Relaxed structures: GdScFe4

One point defect at a time was put into GdScFe4: Gd-on-Sc antisite; Gd vacancy. The perfect cell has 24 atoms. Its lattice was held, and the atoms relaxed.

A neutral Gd-on-Sc antisite in GdScFe4 (F-43m), 24-atom cell, spin-polarized, not the ground state, relaxed in PBEsol (VASP):
{"group": "P-43m", "cell": {"a": 6.987}, "sites": [["Fe", "4e", 0.3758, 0.3758, 0.6242], ["Fe", "12i", 0.1281, 0.1281, 0.621], ["Gd", "1a", 0, 0, 0], ["Gd", "4e", 0.2499, 0.2499, 0.2499], ["Sc", "3c", 0, 0.5, 0.5]]}

A neutral Gd vacancy in GdScFe4 (F-43m), 24-atom cell, spin-polarized, not the ground state, relaxed in PBEsol (VASP):
{"group": "P-43m", "cell": {"a": 6.987}, "sites": [["Fe", "4e", 0.3753, 0.3753, 0.3753], ["Fe", "12i", 0.1262, 0.1262, 0.3769], ["Gd", "3c", 0, 0.5, 0.5], ["Sc", "4e", 0.2187, 0.2187, 0.7813]]}
